Relaxed structures: HfZrGe2O8

In HfZrGe2O8, a fraction x of the Ge atoms was replaced by Si. Every composition used one cell of 12 atoms with 2 of these sites, and the atoms and the lattice relaxed.

HfZrSiGeO8 (I-4), relaxed in PBE (VASP):
{"group": "I-4", "cell": {"a": 4.832, "c": 10.61}, "sites": [["Ge", "2a", 0, 0, 0], ["Hf", "2b", 0, 0, 0.5], ["O", "8g", 0.1645, 0.2485, 0.3286], ["O", "8g", 0.1698, 0.7229, 0.9197], ["Si", "2c", 0, 0.5, 0.25], ["Zr", "2d", 0, 0.5, 0.75]]}
